Relaxed structures: TiTaMo4

One point defect at a time was put into TiTaMo4: Mo vacancy (next to 4 Mo, 2 Ta and 2 Ti); Mo-on-Ta antisite. The perfect cell has 36 atoms. Its lattice was held, and the atoms relaxed.

A neutral Mo vacancy (next to 4 Mo, 2 Ta and 2 Ti) in TiTaMo4 (Amm2), 36-atom cell, relaxed in PBE:
{"group": "Imm2", "cell": {"a": 8.977, "b": 9.563, "c": 13.548}, "sites": [["Mo", "2a", 0, 0, 0.3333], ["Mo", "4c", 0.2481, 0, 0.1672], ["Mo", "4c", 0.249, 0, 0.5011], ["Mo", "4c", 0.2492, 0.5, 0.3314], ["Mo", "4d", 0, 0.166, 0.8327], ["Mo", "4d", 0, 0.3337, 0.3332], ["Mo", "8e", 0.249, 0.3354, 0.8311], ["Mo", "8e", 0.2496, 0.1676, 0.0028], ["Mo", "8e", 0.2498, 0.3324, 0.1652], ["Ta", "2a", 0, 0, 0.9964], ["Ta", "2b", 0, 0.5, 0.4983], ["Ta", "4d", 0, 0.1675, 0.496], ["Ta", "4d", 0, 0.3366, 0.9904], ["Ti", "2a", 0, 0, 0.671], ["Ti", "2b", 0, 0.5, 0.1696], ["Ti", "4d", 0, 0.1668, 0.1725], ["Ti", "4d", 0, 0.3371, 0.6766]]}

A neutral Mo-on-Ta antisite in TiTaMo4 (Amm2), 36-atom cell, relaxed in PBE:
{"group": "Imm2", "cell": {"a": 8.977, "b": 9.563, "c": 13.548}, "sites": [["Mo", "2a", 0, 0, 0.3327], ["Mo", "2a", 0, 0, 0.9961], ["Mo", "2b", 0, 0.5, 0.8329], ["Mo", "4c", 0.2495, 0.5, 0.3312], ["Mo", "4c", 0.2497, 0, 0.5024], ["Mo", "4c", 0.2499, 0, 0.1659], ["Mo", "4d", 0, 0.165, 0.8349], ["Mo", "4d", 0, 0.3332, 0.3331], ["Mo", "8e", 0.248, 0.1652, 0.0026], ["Mo", "8e", 0.2498, 0.1669, 0.6659], ["Mo", "8e", 0.2499, 0.3332, 0.8311], ["Ta", "2b", 0, 0.5, 0.496], ["Ta", "4d", 0, 0.1668, 0.4958], ["Ta", "4d", 0, 0.3333, 0.9962], ["Ti", "2a", 0, 0, 0.6719], ["Ti", "2b", 0, 0.5, 0.1715], ["Ti", "4d", 0, 0.1645, 0.1698], ["Ti", "4d", 0, 0.3335, 0.6709]]}
